Relaxed structures: BaMg2As2

In BaMg2As2, every Mg atom was replaced by Ca or Cd. Each began in the structure of BaMg2As2, and the atoms and the lattice relaxed within its symmetry.

BaMg2As2 (P-3m1), relaxed in LDA (GPAW):
{"group": "P-3m1", "cell": {"a": 4.422, "c": 7.591}, "sites": [["As", "2d", "1/3", "2/3", 0.271], ["Ba", "1a", 0, 0, 0], ["Mg", "2d", "1/3", "2/3", 0.624]]}

BaCa2As2 (P-3m1), relaxed in PBEsol (VASP):
{"group": "P-3m1", "cell": {"a": 4.838, "c": 7.869}, "sites": [["As", "2d", "1/3", "2/3", 0.2534], ["Ba", "1a", 0, 0, 0], ["Ca", "2d", "1/3", "2/3", 0.6386]]}

BaCd2As2 (P-3m1), relaxed in LDA (GPAW):
{"group": "P-3m1", "cell": {"a": 4.447, "c": 7.533}, "sites": [["As", "2d", "1/3", "2/3", 0.263], ["Ba", "1a", 0, 0, 0], ["Cd", "2d", "1/3", "2/3", 0.6301]]}

BaCd2As2 (P-3m1), held on the lattice of BaMg2As2, relaxed in PBEsol (VASP):
{"group": "P-3m1", "cell": {"a": 4.464, "c": 7.654}, "sites": [["As", "2d", "1/3", "2/3", 0.261], ["Ba", "1a", 0, 0, 0], ["Cd", "2d", "1/3", "2/3", 0.6287]]}
